Relaxed structures: ScNbO4

In ScNbO4, one Sc atom in 4 was replaced by Ca, Y or La. All runs used one cell of 24 atoms, in which the atoms and the lattice relaxed.

ScNbO4 (P2/c), relaxed in SOGGA11 (VASP):
{"group": "P2/c", "cell": {"a": 4.874, "b": 5.761, "c": 5.125, "beta": 91.51}, "sites": [["Nb", "2e", 0, 0.3252, 0.75], ["O", "4g", 0.2136, 0.39, 0.4364], ["O", "4g", 0.2639, 0.1229, 0.9021], ["Sc", "2f", 0.5, 0.1774, 0.25]]}

Ca substituting for Sc in ScNbO4 (P2/c), 1 in 4, spin-polarized, relaxed in r2SCAN (our DFT code):
24
Lattice="-4.7691 0 -5.109 5.0262 0 -5.2011 -4.8976 -5.7087 0.0461" pbc="T T T"
Sc 0.226 -1.055 -9.07
Nb -2.224 -3.89 -8.998
O -5.876 -5.125 -8.311
O -1.129 -2.2 -8.01
O -3.267 -3.338 -7.484
O 1.385 -0.72 -7.36
Ca -4.737 -4.61 -6.398
Nb -2.273 -1.805 -6.424
O 3.891 -0.643 -5.729
O -1.286 -3.497 -5.497
O -1.063 -0.72 -5.528
O -6.207 -3.338 -5.311
O 1.451 -2.2 -4.878
O -3.416 -2.302 -4.836
O -8.528 -5.034 -4.598
O -3.597 -5.125 -4.484
Nb -2.352 -3.906 -3.843
Sc 0.096 -1.055 -3.817
O -5.972 -5.034 -2.996
O -1.289 -2.302 -2.85
O -3.419 -3.497 -2.19
O 1.199 -0.643 -2.049
Nb -2.431 -1.805 -1.262
Sc -4.865 -4.661 -1.243

Ca substituting for Sc in ScNbO4 (P2/c), 1 in 4, spin-polarized, relaxed in PBEsol (our DFT code):
24
Lattice="-4.7521 0 -5.0856 5.0106 0 -5.1794 -4.8813 -5.6856 0.0469" pbc="T T T"
Nb -2.214 -3.867 -8.958
Sc 0.223 -1.053 -9.033
O -5.848 -5.107 -8.277
O -1.126 -2.196 -7.977
O -3.264 -3.32 -7.447
O 1.374 -0.716 -7.331
Ca -4.72 -4.598 -6.369
Nb -2.264 -1.801 -6.395
O 3.882 -0.634 -5.707
O -1.284 -3.484 -5.478
O -1.05 -0.716 -5.5
O -6.175 -3.32 -5.29
O 1.449 -2.196 -4.854
O -3.402 -2.292 -4.81
O -8.498 -5.016 -4.577
O -3.591 -5.107 -4.46
Nb -2.344 -3.887 -3.826
Sc 0.1 -1.053 -3.799
O -5.952 -5.016 -2.981
O -1.286 -2.292 -2.841
O -3.404 -3.484 -2.174
O 1.193 -0.634 -2.038
Nb -2.423 -1.801 -1.257
Sc -4.849 -4.639 -1.236

Ca substituting for Sc in ScNbO4 (P2/c), 1 in 4, spin-polarized, relaxed in SOGGA11 (VASP):
24
Lattice="-4.8108 0 -5.1387 5.1055 0 -5.2643 -4.9582 -5.831 0.0628" pbc="T T T"
Nb -2.221 -3.902 -9.071
Sc 0.234 -1.051 -9.149
O -5.916 -5.167 -8.423
O -1.16 -2.197 -8.096
O -3.254 -3.425 -7.52
O 1.414 -0.832 -7.417
Nb -2.285 -1.912 -6.464
Ca -4.774 -4.744 -6.439
O 3.957 -0.713 -5.832
O -1.324 -3.607 -5.565
O -1.046 -0.832 -5.586
O -6.294 -3.425 -5.359
O -3.417 -2.331 -4.852
O 1.528 -2.197 -4.907
O -8.61 -5.061 -4.584
O -3.632 -5.167 -4.455
Nb -2.369 -3.927 -3.87
Sc 0.134 -1.051 -3.855
O -6.043 -5.061 -3.03
O -1.321 -2.331 -2.888
O -3.414 -3.607 -2.174
O 1.223 -0.713 -2.033
Nb -2.452 -1.912 -1.275
Sc -4.921 -4.809 -1.238

Ca substituting for Sc in ScNbO4 (P2/c), 1 in 4, spin-polarized, relaxed in r2SCAN+D3(BJ) (our DFT code):
24
Lattice="-4.7577 0 -5.0893 5.0212 0 -5.1875 -4.8894 -5.6761 0.0491" pbc="T T T"
Nb -2.214 -3.874 -8.968
Sc 0.231 -1.057 -9.042
O -5.864 -5.109 -8.272
O -1.116 -2.198 -7.975
O -3.264 -3.311 -7.466
O 1.389 -0.701 -7.342
Ca -4.725 -4.573 -6.374
Nb -2.264 -1.788 -6.401
O 3.888 -0.629 -5.71
O -1.275 -3.47 -5.471
O -1.06 -0.701 -5.504
O -6.186 -3.311 -5.282
O 1.445 -2.198 -4.872
O -3.411 -2.296 -4.825
O -8.511 -5.016 -4.582
O -3.585 -5.109 -4.475
Nb -2.346 -3.889 -3.829
Sc 0.098 -1.057 -3.804
O -5.959 -5.016 -2.978
O -1.281 -2.296 -2.834
O -3.416 -3.47 -2.188
O 1.199 -0.629 -2.047
Nb -2.427 -1.788 -1.257
Sc -4.856 -4.625 -1.235

Ca substituting for Sc in ScNbO4 (P2/c), 1 in 4, spin-polarized, relaxed in HSE06 (our DFT code):
24
Lattice="-4.6862 0 -5.1008 4.9798 0 -5.231 -4.833 -5.7565 0.0651" pbc="T T T"
Sc 0.267 -1.066 -9.131
Nb -2.16 -3.918 -9.008
O -1.086 -2.194 -8.056
O -3.172 -3.402 -7.475
O 1.378 -0.754 -7.375
Nb -2.162 -1.85 -6.487
Ca -4.65 -4.677 -6.392
O 3.846 -0.678 -5.782
O -1.228 -3.503 -5.498
O -1.011 -0.754 -5.539
O -6.127 -3.402 -5.31
O 1.453 -2.194 -4.858
O -3.366 -2.338 -4.848
O -8.421 -5.066 -4.547
O -3.456 -5.166 -4.39
Nb -2.306 -3.723 -3.842
Sc 0.1 -1.066 -3.783
O -1.157 -5.166 -3.294
O -5.858 -5.066 -3.006
O -1.247 -2.338 -2.836
O -3.385 -3.503 -2.186
O 1.207 -0.678 -2.032
Sc -4.796 -4.726 -1.226
Nb -2.451 -1.85 -1.197

Y substituting for Sc in ScNbO4 (P2/c), 1 in 4, relaxed in r2SCAN (our DFT code):
24
Lattice="-4.7597 0 -5.0827 5.0292 0 -5.1868 -4.8944 -5.6813 0.052" pbc="T T T"
Nb -2.211 -3.897 -8.96
Sc 0.22 -1.081 -9.048
O -5.86 -5.096 -8.206
O -1.129 -2.218 -7.966
O -3.272 -3.343 -7.447
O 1.36 -0.663 -7.313
Y -4.726 -4.532 -6.366
Nb -2.236 -1.784 -6.399
O 3.878 -0.638 -5.698
O -1.023 -0.663 -5.524
O -1.261 -3.459 -5.44
O -6.18 -3.343 -5.286
O 1.466 -2.218 -4.871
O -3.421 -2.304 -4.847
O -8.515 -5.033 -4.57
O -3.592 -5.096 -4.527
Nb -2.346 -3.888 -3.825
Sc 0.117 -1.081 -3.789
O -5.966 -5.033 -2.976
O -1.271 -2.304 -2.803
O -3.431 -3.459 -2.21
O 1.219 -0.638 -2.056
Nb -2.456 -1.784 -1.251
Sc -4.861 -4.62 -1.232

Y substituting for Sc in ScNbO4 (P2/c), 1 in 4, relaxed in PBEsol (our DFT code):
24
Lattice="-4.7417 0 -5.0588 5.0148 0 -5.1666 -4.8782 -5.6577 0.0539" pbc="T T T"
Sc 0.221 -1.076 -9.011
Nb -2.2 -3.876 -8.92
O -5.834 -5.08 -8.169
O -1.124 -2.211 -7.937
O -3.262 -3.328 -7.407
O 1.352 -0.659 -7.284
Nb -2.227 -1.779 -6.37
Y -4.708 -4.521 -6.337
O 3.871 -0.629 -5.677
O -1.011 -0.659 -5.498
O -1.254 -3.443 -5.419
O -6.153 -3.328 -5.266
O -3.407 -2.294 -4.821
O 1.466 -2.211 -4.845
O -3.581 -5.08 -4.505
O -8.488 -5.015 -4.546
Nb -2.337 -3.866 -3.808
Sc 0.12 -1.076 -3.771
O -5.941 -5.015 -2.961
O -1.267 -2.294 -2.794
O -3.419 -3.443 -2.196
O 1.212 -0.629 -2.046
Sc -4.844 -4.6 -1.224
Nb -2.447 -1.779 -1.245

Y substituting for Sc in ScNbO4 (P2/c), 1 in 4, relaxed in SOGGA11 (VASP):
24
Lattice="-4.7847 0 -5.108 5.0673 0 -5.2235 -4.926 -5.7923 0.0577" pbc="T T T"
Sc 0.22 -1.06 -9.093
Nb -2.216 -3.905 -9.011
O -5.881 -5.124 -8.277
O -1.169 -2.228 -8.038
O -3.275 -3.45 -7.45
O 1.367 -0.749 -7.322
Y -4.749 -4.686 -6.399
Nb -2.253 -1.884 -6.426
O 3.909 -0.71 -5.76
O -1.013 -0.749 -5.593
O -1.289 -3.554 -5.493
O -6.223 -3.45 -5.349
O 1.523 -2.228 -4.876
O -3.402 -2.309 -4.834
O -8.557 -5.063 -4.562
O -3.618 -5.124 -4.522
Nb -2.357 -3.9 -3.845
Sc 0.134 -1.06 -3.821
O -6.009 -5.063 -3.013
O -1.312 -2.309 -2.856
O -3.425 -3.554 -2.198
O 1.229 -0.71 -2.047
Nb -2.461 -1.884 -1.265
Sc -4.891 -4.757 -1.234

Y substituting for Sc in ScNbO4 (P2/c), 1 in 4, relaxed in r2SCAN+D3(BJ) (our DFT code):
24
Lattice="-4.7481 0 -5.0612 5.0296 0 -5.1766 -4.8889 -5.6453 0.0577" pbc="T T T"
Sc 0.229 -1.085 -9.021
Nb -2.198 -3.881 -8.929
O -5.847 -5.079 -8.167
O -1.111 -2.215 -7.929
O -3.265 -3.311 -7.432
O 1.369 -0.644 -7.298
Nb -2.224 -1.765 -6.376
Y -4.713 -4.487 -6.341
O 3.879 -0.621 -5.681
O -1.018 -0.644 -5.499
O -1.249 -3.428 -5.413
O -6.161 -3.311 -5.25
O 1.463 -2.215 -4.868
O -3.418 -2.3 -4.839
O -8.5 -5.014 -4.55
O -3.579 -5.079 -4.515
Nb -2.339 -3.871 -3.81
Sc 0.123 -1.085 -3.776
O -5.956 -5.014 -2.955
O -1.26 -2.3 -2.781
O -3.429 -3.428 -2.208
O 1.221 -0.621 -2.055
Sc -4.854 -4.58 -1.222
Nb -2.454 -1.765 -1.244

Y substituting for Sc in ScNbO4 (P2/c), 1 in 4, relaxed in HSE06 (our DFT code):
24
Lattice="-4.741 0 -5.0757 5.0057 0 -5.1761 -4.8733 -5.6859 0.0502" pbc="T T T"
Sc 0.216 -1.067 -9.03
Nb -2.205 -3.882 -8.945
O -5.836 -5.081 -8.204
O -1.139 -2.211 -7.963
O -3.256 -3.357 -7.423
O 1.351 -0.684 -7.288
Y -4.708 -4.557 -6.357
Nb -2.231 -1.801 -6.388
O 3.858 -0.655 -5.695
O -1.02 -0.684 -5.527
O -1.266 -3.468 -5.439
O -6.16 -3.357 -5.291
O 1.47 -2.211 -4.852
O -3.397 -2.295 -4.827
O -8.477 -5.019 -4.556
O -3.579 -5.081 -4.51
Nb -2.337 -3.877 -3.819
Sc 0.115 -1.067 -3.785
O -5.944 -5.019 -2.983
O -1.278 -2.295 -2.812
O -3.409 -3.468 -2.199
O 1.214 -0.655 -2.045
Nb -2.443 -1.801 -1.251
Sc -4.84 -4.638 -1.231

La substituting for Sc in ScNbO4 (P2/c), 1 in 4, relaxed in r2SCAN (our DFT code):
24
Lattice="-4.7448 0 -5.0983 5.1278 0 -5.3086 -4.9363 -5.6817 0.1051" pbc="T T T"
Sc 0.269 -1.134 -9.232
Nb -2.133 -3.89 -9.053
O -5.815 -5.141 -8.371
O -1.007 -2.196 -7.978
O -3.233 -3.212 -7.648
O 1.473 -0.694 -7.521
La -4.697 -4.442 -6.399
Nb -2.146 -1.788 -6.441
O 3.958 -0.626 -5.875
O -1.271 -3.499 -5.526
O -0.995 -0.694 -5.488
O -6.161 -3.212 -5.15
O 1.485 -2.196 -5.031
O -3.414 -2.363 -4.912
O -8.526 -5.023 -4.551
O -3.579 -5.141 -4.427
Nb -2.325 -3.884 -3.85
Sc 0.21 -1.134 -3.777
O -5.996 -5.023 -2.939
O -1.235 -2.363 -2.788
O -3.378 -3.499 -2.174
O 1.265 -0.626 -2.035
Nb -2.503 -1.788 -1.259
Sc -4.888 -4.611 -1.196

La substituting for Sc in ScNbO4 (P2/c), 1 in 4, relaxed in PBEsol (our DFT code):
24
Lattice="-4.7176 0 -5.0625 5.1247 0 -5.2958 -4.9211 -5.6402 0.1166" pbc="T T T"
Sc 0.284 -1.137 -9.193
Nb -2.104 -3.854 -9.005
O -5.771 -5.116 -8.317
O -0.985 -2.192 -7.933
O -3.222 -3.174 -7.61
O 1.478 -0.68 -7.493
La -4.667 -4.412 -6.357
Nb -2.127 -1.774 -6.402
O 3.964 -0.606 -5.861
O -1.253 -3.472 -5.493
O -0.97 -0.68 -5.455
O -6.111 -3.174 -5.104
O 1.494 -2.192 -5.015
O -3.393 -2.352 -4.887
O -8.489 -4.995 -4.509
O -3.562 -5.116 -4.398
Nb -2.308 -3.854 -3.826
Sc 0.225 -1.137 -3.755
O -5.969 -4.995 -2.91
O -1.223 -2.352 -2.765
O -3.363 -3.472 -2.159
O 1.263 -0.606 -2.025
Sc -4.87 -4.566 -1.178
Nb -2.489 -1.774 -1.25

La substituting for Sc in ScNbO4 (P2/c), 1 in 4, relaxed in r2SCAN+D3(BJ) (our DFT code):
24
Lattice="-4.7286 0 -5.0757 5.1302 0 -5.3036 -4.9294 -5.6378 0.1139" pbc="T T T"
Sc 0.278 -1.143 -9.213
Nb -2.113 -3.867 -9.025
O -5.795 -5.121 -8.329
O -0.978 -2.198 -7.932
O -3.229 -3.166 -7.644
O 1.487 -0.671 -7.513
La -4.678 -4.395 -6.373
Nb -2.129 -1.765 -6.416
O 3.961 -0.604 -5.866
O -1.258 -3.467 -5.498
O -0.985 -0.671 -5.461
O -6.128 -3.166 -5.102
O 1.48 -2.198 -5.042
O -3.403 -2.352 -4.902
O -8.505 -4.998 -4.527
O -3.562 -5.121 -4.417
Nb -2.314 -3.864 -3.835
Sc 0.224 -1.143 -3.761
O -5.982 -4.998 -2.916
O -1.225 -2.352 -2.768
O -3.371 -3.467 -2.173
O 1.269 -0.604 -2.032
Nb -2.499 -1.765 -1.255
Sc -4.879 -4.556 -1.183

La substituting for Sc in ScNbO4 (P2/c), 1 in 4, relaxed in HSE06 (our DFT code):
24
Lattice="-4.7336 0 -5.0905 5.1029 0 -5.2885 -4.9182 -5.6952 0.099" pbc="T T T"
Sc 0.266 -1.114 -9.199
Nb -2.136 -3.881 -9.032
O -5.804 -5.129 -8.362
O -1.031 -2.187 -7.983
O -3.213 -3.243 -7.605
O 1.456 -0.719 -7.48
La -4.687 -4.468 -6.388
Nb -2.15 -1.808 -6.431
O 3.938 -0.648 -5.857
O -1.276 -3.51 -5.521
O -0.994 -0.719 -5.494
O -6.162 -3.243 -5.171
O 1.493 -2.187 -4.991
O -3.4 -2.362 -4.892
O -8.498 -5.014 -4.539
O -3.571 -5.129 -4.414
Nb -2.321 -3.88 -3.843
Sc 0.196 -1.114 -3.775
O -5.98 -5.014 -2.948
O -1.242 -2.362 -2.794
O -3.366 -3.51 -2.164
O 1.257 -0.648 -2.026
Nb -2.492 -1.808 -1.255
Sc -4.872 -4.642 -1.198
